Relaxed structures: Pb2SBr2

In Pb2SBr2, every Pb atom was replaced by Sr, Sn or Ba. Each began in the structure of Pb2SBr2, and the atoms and the lattice relaxed within its symmetry.

Pb2SBr2 (R-3m), relaxed in rev-vdW-DF2 (VASP):
{"group": "R-3m", "cell": {"a": 4.296, "c": 29.525}, "sites": [["Br", "6c", 0, 0, 0.2163], ["Pb", "6c", 0, 0, 0.3907], ["S", "3a", 0, 0, 0]]}

Pb2SBr2 (R-3m), relaxed in BEEF-vdW (VASP):
{"group": "R-3m", "cell": {"a": 4.386, "c": 30.901}, "sites": [["Br", "6c", 0, 0, 0.2207], ["Pb", "6c", 0, 0, 0.3888], ["S", "3a", 0, 0, 0]]}

Pb2SBr2 (R-3m), relaxed in LDA (SIESTA):
{"group": "R-3m", "cell": {"a": 4.21, "c": 28.27}, "sites": [["Br", "6c", 0, 0, 0.2126], ["Pb", "6c", 0, 0, 0.3923], ["S", "3a", 0, 0, 0]]}

Sr2SBr2 (R-3m), relaxed in r2SCAN+rVV10 (VASP):
{"group": "R-3m", "cell": {"a": 4.383, "c": 29.355}, "sites": [["Br", "6c", 0, 0, 0.2189], ["S", "3a", 0, 0, 0], ["Sr", "6c", 0, 0, 0.3915]]}

Sr2SBr2 (R-3m), relaxed in rev-vdW-DF2 (VASP):
{"group": "R-3m", "cell": {"a": 4.375, "c": 29.389}, "sites": [["Br", "6c", 0, 0, 0.2188], ["S", "3a", 0, 0, 0], ["Sr", "6c", 0, 0, 0.3913]]}

Sr2SBr2 (R-3m), relaxed in BEEF-vdW (VASP):
{"group": "R-3m", "cell": {"a": 4.457, "c": 30.609}, "sites": [["Br", "6c", 0, 0, 0.2224], ["S", "3a", 0, 0, 0], ["Sr", "6c", 0, 0, 0.3897]]}

Sr2SBr2 (R-3m), relaxed in LDA (SIESTA):
{"group": "R-3m", "cell": {"a": 4.284, "c": 27.898}, "sites": [["Br", "6c", 0, 0, 0.2148], ["S", "3a", 0, 0, 0], ["Sr", "6c", 0, 0, 0.3933]]}

Sn2SBr2 (R-3m), relaxed in rev-vdW-DF2 (VASP):
{"group": "R-3m", "cell": {"a": 4.206, "c": 29.311}, "sites": [["Br", "6c", 0, 0, 0.2169], ["S", "3a", 0, 0, 0], ["Sn", "6c", 0, 0, 0.3898]]}

Sn2SBr2 (R-3m), relaxed in BEEF-vdW (VASP):
{"group": "R-3m", "cell": {"a": 4.294, "c": 30.718}, "sites": [["Br", "6c", 0, 0, 0.2215], ["S", "3a", 0, 0, 0], ["Sn", "6c", 0, 0, 0.3879]]}

Sn2SBr2 (R-3m), relaxed in LDA (SIESTA):
{"group": "R-3m", "cell": {"a": 4.12, "c": 28.119}, "sites": [["Br", "6c", 0, 0, 0.2136], ["S", "3a", 0, 0, 0], ["Sn", "6c", 0, 0, 0.3912]]}

Ba2SBr2 (R-3m), relaxed in rev-vdW-DF2 (VASP) (doubtful: two programs disagree under rev-vdW-DF2):
{"group": "R-3m", "cell": {"a": 4.684, "c": 29.513}, "sites": [["Ba", "6c", 0, 0, 0.3937], ["Br", "6c", 0, 0, 0.2164], ["S", "3a", 0, 0, 0]]}

Ba2SBr2 (R-3m), relaxed in BEEF-vdW (VASP):
{"group": "R-3m", "cell": {"a": 4.759, "c": 30.911}, "sites": [["Ba", "6c", 0, 0, 0.3919], ["Br", "6c", 0, 0, 0.22], ["S", "3a", 0, 0, 0]]}

Ba2SBr2 (R-3m), relaxed in LDA (SIESTA):
{"group": "R-3m", "cell": {"a": 4.608, "c": 27.625}, "sites": [["Ba", "6c", 0, 0, 0.3963], ["Br", "6c", 0, 0, 0.2115], ["S", "3a", 0, 0, 0]]}

Ba2SBr2 (R-3m), held on the lattice of Pb2SBr2, relaxed in r2SCAN+rVV10 (VASP):
{"group": "R-3m", "cell": {"a": 4.286, "c": 29.523}, "sites": [["Ba", "6c", 0, 0, 0.3959], ["Br", "6c", 0, 0, 0.2089], ["S", "3a", 0, 0, 0]]}

Ba2SBr2 (R-3m), held on the lattice of Pb2SBr2, relaxed in rev-vdW-DF2 (VASP):
{"group": "R-3m", "cell": {"a": 4.296, "c": 29.536}, "sites": [["Ba", "6c", 0, 0, 0.3957], ["Br", "6c", 0, 0, 0.2091], ["S", "3a", 0, 0, 0]]}

Ba2SBr2 (R-3m), held on the lattice of Pb2SBr2, relaxed in BEEF-vdW (VASP):
{"group": "R-3m", "cell": {"a": 4.387, "c": 30.897}, "sites": [["Ba", "6c", 0, 0, 0.3941], ["Br", "6c", 0, 0, 0.2126], ["S", "3a", 0, 0, 0]]}

Ba2SBr2 (R-3m), held on the lattice of Pb2SBr2, relaxed in LDA (SIESTA):
{"group": "R-3m", "cell": {"a": 4.206, "c": 28.316}, "sites": [["Ba", "6c", 0, 0, 0.3968], ["Br", "6c", 0, 0, 0.2067], ["S", "3a", 0, 0, 0]]}
